Relaxed structures: Y2GeAs

Films of Y2GeAs were cut with (001) or (010) faces. Each has the bulk's composition, and bare surfaces. Indices refer to the conventional cell of the ordered crystal (Cmcm). The in-plane lattice was held at the bulk's, and all atoms relaxed.

The (010) surface of Y2GeAs (Cmcm), 11.1 Å film, relaxed in r2SCAN (VASP):
8
Lattice="4.0305 0 0 0 4.2055 0 0 0 21.373" pbc="T T F"
As 3.023 2.103 6.386
Y 1.008 0 6.669
Y 3.023 2.103 9.235
Ge 1.008 0 9.715
Ge 3.023 0 11.658
Y 1.008 2.103 12.138
Y 3.023 0 14.704
As 1.008 2.103 14.987

The (010) surface of Y2GeAs (Cmcm), 11.1 Å film, relaxed in PBEsol (VASP):
8
Lattice="3.9686 0 0 0 4.1757 0 0 0 21.373" pbc="T T F"
As 2.976 2.088 6.421
Y 0.992 0 6.728
Y 2.976 2.088 9.245
Ge 0.992 0 9.753
Ge 2.976 0 11.62
Y 0.992 2.088 12.128
Y 2.976 0 14.645
As 0.992 2.088 14.952
